Computed properties of CsRbK2Se2 (P4mm)

CsRbK2Se2 was modelled from CsRbNa2Se2 (P4mm) by replacing Na by K.

How was it computed?
Our DFT code relaxed the cell in r2SCAN, with our DFT code's soft PAW datasets, plane waves to 500 eV, Gaussian smearing of 0.02 eV. That geometry also served for the hybrid HSE06 (VASP). A copy was also relaxed with PBEsol (our DFT code) and the machine-learned potential PET-MAD-S 1.6.

Computing times, on virtual CPUs of a shared AMD EPYC server
Method | k-points | One run
r2SCAN (our DFT code) | 5×5×3 | 28 s on 1 CPU
PBEsol (our DFT code) | 5×5×3 | 12 s on 1 CPU
r2SCAN+D3(BJ) (our DFT code) | 5×5×3 | 14 s on 1 CPU
OFR2 (VASP) | 5×5×3 | not given
HSE06 (VASP) | 3×3×2 | not given
DD-RSH-CAM (our DFT code) | 3×3×2 | 67 s on 1 CPU
PET-MAD-S 1.6 | n/a | under 1 s on 1 CPU
One run is the wall time to compute the 6-atom cell from scratch, at fixed geometry with those k-points, plus any analysis of its bands, orbitals and charges, which differs between methods. One run of DD-RSH-CAM (our DFT code) leaves out the run for its permittivity. Semilocal runs correct the energies, forces and stresses of HSE06 (VASP) for a coarse k-mesh, and a single run's time leaves them out.

The HSE06 k-mesh is coarse, which can put its gap about 0.05 eV off.

What does the calculation predict?
Property | r2SCAN | HSE06 | PBEsol | PET-MAD-S 1.6
Band gap (eV) | 2.42 | 2.81 | 1.90 | n/a
Formation energy (eV/atom) | −1.276 | n/a | −1.068 | −1.288
Volume per atom (Å³) | 38.76 | n/a | 37.33 | 38.57
Bulk modulus (GPa) | n/a | n/a | 16 | 15
Harmonic-mean electron mass (m_e) | 0.300 | 0.292 | 0.271 | n/a
Harmonic-mean hole mass (m_e) | 1.68 | 1.62 | 1.46 | n/a
Long-wavelength refractive index | 1.85 | n/a | 1.96 | n/a
Shear modulus (GPa) | n/a | n/a | 7 | 7
Debye temperature from elasticity (K) | n/a | n/a | 139 | 147

In r2SCAN the gap is direct; the valence edge is mainly Se p. The hybrid DD-RSH-CAM in our DFT code disagrees on the band gap, giving 3.89 eV. Local-orbital PBEsol in the program CP2K has no result, as it failed a test of convergence.

What is known of its stability?
At 0 K, r2SCAN finds no imaginary vibration at the zone centre.

Where are the atoms?
The crystal is tetragonal (P4mm). Its primitive cell in POSCAR format:
CsRbK2Se2
1.0
5.2257 0 0
0 5.2257 0
0 0 8.5166
K Se Rb Cs
2 2 1 1
Direct
0.5 0 0.6486
0 0.5 0.6486
0 0 0.4202
0.5 0.5 0.8789
0.5 0.5 0.2827
0 0 0.0079